Computed properties of La2NiLiSb4 (P-4m2)

This crystal was built from La2NiZnSb4 (P-4m2; itself made from LaCuSb2 by substitution) by replacing Zn by Li.

We optimised the atoms and lattice with plane-wave PBE, keeping the symmetry. For comparison we relaxed it with the machine-learned potential PET-OMat-S.

Computing times, on virtual CPUs of a shared Intel Xeon (Granite Rapids) server
Method | k-points | One run
PBE | 9×9×4 | 2.7 min on 1 CPU
PET-OMat-S | n/a | under 1 s on 1 CPU
One run is the wall time to compute the 8-atom cell from scratch, at fixed geometry with those k-points, plus any analysis of its bands, orbitals and charges, which differs between methods.

The density of states is a broadened average over interpolated bands, and can be 20% or more from the value at the Fermi level itself. The properties listed below are for a state with no moment on Ni.

{"space_group": "P-4m2 (No. 115)", "abc_angstrom": [4.459, 4.459, 10.118], "angles": [90, 90, 90], "sites": [["Ni", "1d", 0, 0, 0.5], ["Li", "1c", 0.5, 0.5, 0.5], ["Sb", "1b", 0.5, 0.5, 0], ["Sb", "1a", 0, 0, 0], ["Sb", "2g", 0, 0.5, 0.3637], ["La", "2g", 0.5, 0, 0.257]]}

Property | Method and value
Formation energy (eV/atom) | PBE gives −0.830, PET-OMat-S gives −0.826
Volume per atom (Å³) | PBE gives 25.15, PET-OMat-S gives 25.00
Bulk modulus (GPa) | PET-OMat-S gives 61
Density of states at E_F (states/eV per atom) | PBE gives 0.42

It has no band gap in PBE, and the states at the Fermi level are mainly Sb p and Ni d.

At 0 K, PET-OMat-S finds no imaginary vibration in a supercell of 32 atoms.